Relaxed structures: Pt5Ag6

One point defect at a time was put into Pt5Ag6: Ag vacancy (site 1 of 6); Ag vacancy (site 6 of 6); Pt vacancy (next to 7 Ag and 5 Pt). The perfect cell has 33 atoms. Its lattice was held, and the atoms relaxed.

Pt5Ag6 (Cm), relaxed in r2SCAN:
{"group": "Cm", "cell": {"a": 14.668, "b": 2.796, "c": 8.697, "beta": 94.01}, "sites": [["Ag", "2a", 0.0923, 0, 0.458], ["Ag", "2a", 0.137, 0.5, 0.1856], ["Ag", "2a", 0.2295, 0.5, 0.637], ["Ag", "2a", 0.2779, 0, 0.3642], ["Ag", "2a", 0.3647, 0, 0.8152], ["Ag", "2a", 0.453, 0, 0.2684], ["Pt", "2a", 0.048, 0.5, 0.7337], ["Pt", "2a", 0.1795, 0, 0.9121], ["Pt", "2a", 0.3155, 0.5, 0.0768], ["Pt", "2a", 0.416, 0.5, 0.5518], ["Pt", "2a", 0.4997, 0.5, 0.0007]]}

Pt5Ag6 (Cm), relaxed in PBEsol:
{"group": "Cm", "cell": {"a": 14.548, "b": 2.777, "c": 8.591, "beta": 93.95}, "sites": [["Ag", "2a", 0.0924, 0, 0.4576], ["Ag", "2a", 0.1369, 0.5, 0.1852], ["Ag", "2a", 0.2293, 0.5, 0.6369], ["Ag", "2a", 0.2775, 0, 0.3638], ["Ag", "2a", 0.3645, 0, 0.8155], ["Ag", "2a", 0.4534, 0, 0.2691], ["Pt", "2a", 0.0477, 0.5, 0.7333], ["Pt", "2a", 0.1801, 0, 0.9119], ["Pt", "2a", 0.316, 0.5, 0.0788], ["Pt", "2a", 0.4154, 0.5, 0.551], ["Pt", "2a", 0.4999, 0.5, 0.0003]]}

A neutral Ag vacancy (site 1 of 6) in Pt5Ag6 (Cm), 33-atom cell, relaxed in r2SCAN:
32
Lattice="0 8.3884 0 7.3338 4.1942 0.0036 0.6122 0 -8.6754" pbc="T T T"
Pt 5.188 4.194 -8.016
Pt 5.196 6.986 -8.026
Pt 5.196 9.791 -8.026
Ag 2.51 1.404 -7.059
Ag 2.508 4.194 -7.053
Ag 2.51 6.985 -7.059
Ag 7.095 5.595 -6.342
Ag 7.102 8.388 -6.338
Ag 7.095 11.182 -6.342
Ag 4.469 2.814 -5.474
Ag 4.469 5.575 -5.474
Ag 4.471 8.388 -5.506
Ag 1.73 2.825 -4.656
Ag 1.73 5.564 -4.656
Ag 1.717 8.388 -4.691
Pt 6.409 4.194 -3.903
Pt 6.384 6.985 -3.888
Pt 6.384 9.792 -3.888
Ag 3.581 6.935 -3.14
Ag 3.581 9.842 -3.14
Pt 0.865 1.409 -2.303
Pt 0.879 4.194 -2.303
Pt 0.865 6.98 -2.303
Ag 5.408 5.555 -1.655
Ag 5.408 11.221 -1.655
Ag 5.45 8.388 -1.624
Pt 2.68 2.813 -0.768
Pt 2.68 5.575 -0.768
Pt 2.682 8.388 -0.762
Pt 7.308 4.194 -0.007
Pt 7.312 6.985 0
Pt 7.312 9.791 0

A neutral Ag vacancy (site 1 of 6) in Pt5Ag6 (Cm), 33-atom cell, relaxed in PBEsol:
32
Lattice="0 8.3317 0 7.2742 4.1658 0.0082 0.6017 0 -8.5694" pbc="T T T"
Pt 5.145 4.166 -7.895
Pt 5.154 6.939 -7.905
Pt 5.154 9.724 -7.905
Ag 2.484 1.394 -6.976
Ag 2.481 4.166 -6.971
Ag 2.484 6.937 -6.976
Ag 7.04 5.557 -6.253
Ag 7.045 8.332 -6.25
Ag 7.04 11.106 -6.253
Ag 4.423 2.794 -5.411
Ag 4.423 5.537 -5.411
Ag 4.424 8.332 -5.44
Ag 1.711 2.804 -4.604
Ag 1.711 5.528 -4.604
Ag 1.696 8.332 -4.635
Pt 6.338 4.166 -3.855
Pt 6.321 6.937 -3.843
Pt 6.321 9.726 -3.843
Ag 3.55 6.892 -3.102
Ag 3.55 9.771 -3.102
Pt 0.852 1.399 -2.278
Pt 0.869 4.166 -2.279
Pt 0.852 6.933 -2.278
Ag 5.363 5.52 -1.624
Ag 5.404 8.332 -1.596
Ag 5.363 11.143 -1.624
Pt 2.668 2.794 -0.761
Pt 2.668 5.537 -0.761
Pt 2.669 8.332 -0.754
Pt 7.253 4.166 -0.005
Pt 7.258 6.939 0.001
Pt 7.258 9.724 0.001

A neutral Ag vacancy (site 6 of 6) in Pt5Ag6 (Cm), 33-atom cell, relaxed in r2SCAN:
32
Lattice="0 8.3884 0 7.3338 4.1942 0.0036 0.6122 0 -8.6754" pbc="T T T"
Pt 7.938 4.199 -8.656
Pt 7.937 6.99 -8.658
Pt 7.938 9.782 -8.656
Pt 5.19 4.195 -8.003
Pt 5.204 6.99 -8.005
Pt 5.19 9.786 -8.003
Ag 2.507 1.409 -7.043
Ag 2.507 4.183 -7.043
Ag 2.509 6.99 -7.046
Ag 7.119 5.608 -6.319
Ag 7.119 8.373 -6.319
Ag 7.099 11.185 -6.331
Ag 4.453 2.796 -5.51
Ag 4.479 5.591 -5.511
Ag 4.479 8.389 -5.511
Ag 1.678 5.525 -4.698
Ag 1.678 8.456 -4.698
Pt 6.376 4.201 -3.883
Pt 6.478 6.99 -3.902
Pt 6.376 9.78 -3.883
Ag 3.543 4.167 -3.18
Ag 3.586 6.99 -3.175
Ag 3.543 9.814 -3.18
Pt 0.865 1.409 -2.317
Pt 0.865 4.183 -2.317
Pt 0.863 6.99 -2.31
Ag 5.452 5.593 -1.618
Ag 5.452 8.388 -1.618
Ag 5.448 11.185 -1.607
Pt 2.677 2.796 -0.762
Pt 2.683 5.594 -0.765
Pt 2.683 8.387 -0.765

A neutral Ag vacancy (site 6 of 6) in Pt5Ag6 (Cm), 33-atom cell, relaxed in PBEsol:
32
Lattice="0 8.3317 0 7.2742 4.1658 0.0082 0.6017 0 -8.5694" pbc="T T T"
Pt 7.872 4.171 -8.552
Pt 7.871 6.943 -8.553
Pt 7.872 9.715 -8.552
Pt 5.148 4.166 -7.885
Pt 5.162 6.943 -7.887
Pt 5.148 9.72 -7.885
Ag 2.48 1.4 -6.957
Ag 2.48 4.154 -6.957
Ag 2.484 6.943 -6.964
Ag 7.062 5.569 -6.234
Ag 7.062 8.317 -6.234
Ag 7.042 11.109 -6.245
Ag 4.406 2.777 -5.442
Ag 4.432 5.554 -5.444
Ag 4.432 8.332 -5.444
Ag 1.663 5.493 -4.642
Ag 1.663 8.393 -4.642
Pt 6.408 6.943 -3.857
Pt 6.313 4.173 -3.84
Pt 6.313 9.713 -3.84
Ag 3.512 4.14 -3.138
Ag 3.554 6.943 -3.133
Ag 3.512 9.746 -3.138
Pt 0.852 1.401 -2.292
Pt 0.852 4.154 -2.292
Pt 0.85 6.943 -2.286
Ag 5.405 5.555 -1.59
Ag 5.405 8.332 -1.59
Ag 5.401 11.109 -1.581
Pt 2.664 2.777 -0.752
Pt 2.671 5.555 -0.756
Pt 2.671 8.331 -0.756

A neutral Pt vacancy (next to 7 Ag and 5 Pt) in Pt5Ag6 (Cm), 33-atom cell, relaxed in r2SCAN:
32
Lattice="0 8.3884 0 7.3338 4.1942 0.0036 0.6122 0 -8.6754" pbc="T T T"
Pt 7.937 6.981 -8.663
Pt 7.937 9.796 -8.663
Pt 5.17 6.988 -7.994
Pt 5.17 9.788 -7.994
Ag 2.516 1.411 -7.071
Ag 2.593 4.194 -7.108
Ag 2.516 6.977 -7.071
Ag 7.061 5.571 -6.4
Ag 7.101 8.388 -6.353
Ag 7.061 11.206 -6.4
Ag 4.471 2.796 -5.517
Ag 4.471 5.592 -5.517
Ag 4.465 8.388 -5.506
Ag 1.692 2.801 -4.718
Ag 1.692 5.587 -4.718
Ag 1.671 8.388 -4.716
Pt 6.36 4.194 -3.874
Pt 6.374 6.979 -3.893
Pt 6.374 9.797 -3.893
Ag 3.597 4.194 -3.136
Ag 3.593 6.986 -3.135
Ag 3.593 9.791 -3.135
Pt 0.84 1.397 -2.322
Pt 0.861 4.194 -2.305
Pt 0.84 6.991 -2.322
Ag 5.47 8.388 -1.596
Ag 5.43 5.553 -1.49
Ag 5.43 11.224 -1.49
Pt 2.689 2.813 -0.777
Pt 2.689 5.575 -0.777
Pt 2.719 8.388 -0.778
Pt 0.074 8.388 -0.013

A neutral Pt vacancy (next to 7 Ag and 5 Pt) in Pt5Ag6 (Cm), 33-atom cell, relaxed in PBEsol:
32
Lattice="0 8.3317 0 7.2742 4.1658 0.0082 0.6017 0 -8.5694" pbc="T T T"
Pt 7.868 6.934 -8.554
Pt 7.868 9.729 -8.554
Pt 5.133 6.938 -7.879
Pt 5.133 9.726 -7.879
Ag 2.49 1.4 -6.986
Ag 2.559 4.166 -7.019
Ag 2.49 6.932 -6.986
Ag 7.007 5.534 -6.303
Ag 7.044 8.332 -6.261
Ag 7.007 11.129 -6.303
Ag 4.426 2.779 -5.453
Ag 4.426 5.553 -5.453
Ag 4.419 8.332 -5.441
Ag 1.676 2.782 -4.661
Ag 1.676 5.55 -4.661
Ag 1.657 8.332 -4.658
Pt 6.299 4.166 -3.829
Pt 6.312 6.932 -3.847
Pt 6.312 9.731 -3.847
Ag 3.562 4.166 -3.099
Ag 3.559 6.939 -3.098
Ag 3.559 9.725 -3.098
Pt 0.832 1.388 -2.292
Pt 0.85 4.166 -2.279
Pt 0.832 6.943 -2.292
Ag 5.421 8.332 -1.571
Ag 5.386 5.518 -1.477
Ag 5.386 11.146 -1.477
Pt 2.676 2.792 -0.763
Pt 2.676 5.539 -0.763
Pt 2.7 8.332 -0.764
Pt 0.063 8.332 -0.011
